Relaxed structures: ZrCl4

In ZrCl4, every Zr atom was replaced by Ti, Sn or Hf. Each began in the structure of ZrCl4, and the atoms and the lattice relaxed within its symmetry.

TiCl4 (P2/c), relaxed in LDA (SIESTA):
{"group": "P2/c", "cell": {"a": 5.917, "b": 6.958, "c": 5.78, "beta": 108.39}, "sites": [["Cl", "4g", 0.2326, 0.1106, 0.9977], ["Cl", "4g", 0.2536, 0.3651, 0.4831], ["Ti", "2e", 0, 0.1656, 0.25]]}

SnCl4 (P2/c), relaxed in PBE+D3(BJ) (GPAW):
{"group": "P2/c", "cell": {"a": 6.327, "b": 7.236, "c": 6.207, "beta": 108.44}, "sites": [["Cl", "4g", 0.2287, 0.1116, 0.9875], ["Cl", "4g", 0.2613, 0.3653, 0.4817], ["Sn", "2e", 0, 0.1619, 0.25]]}

SnCl4 (P2/c), relaxed in LDA (SIESTA):
{"group": "P2/c", "cell": {"a": 6.091, "b": 7.009, "c": 6.085, "beta": 107.88}, "sites": [["Cl", "4g", 0.239, 0.1158, 0.9827], ["Cl", "4g", 0.2706, 0.3766, 0.4887], ["Sn", "2e", 0, 0.1673, 0.25]]}

TiCl4 (P2/c), held on the lattice of ZrCl4, relaxed in r2SCAN+D3(BJ) (VASP):
{"group": "P2/c", "cell": {"a": 6.312, "b": 7.351, "c": 6.22, "beta": 109.09}, "sites": [["Cl", "4g", 0.2154, 0.1062, 0.0033], ["Cl", "4g", 0.2449, 0.3463, 0.461], ["Ti", "2e", 0, 0.1539, 0.25]]}

TiCl4 (P2/c), held on the lattice of ZrCl4, relaxed in PBE+D3(BJ) (GPAW):
{"group": "P2/c", "cell": {"a": 6.3, "b": 7.372, "c": 6.195, "beta": 108.76}, "sites": [["Cl", "4g", 0.2166, 0.106, 0.0025], ["Cl", "4g", 0.2457, 0.3473, 0.4625], ["Ti", "2e", 0, 0.1555, 0.25]]}

TiCl4 (P2/c), held on the lattice of ZrCl4, relaxed in LDA (SIESTA):
{"group": "P2/c", "cell": {"a": 6.12, "b": 7.133, "c": 6.061, "beta": 109.02}, "sites": [["Cl", "4g", 0.2215, 0.1082, 0.002], ["Cl", "4g", 0.2507, 0.3545, 0.4679], ["Ti", "2e", 0, 0.1584, 0.25]]}
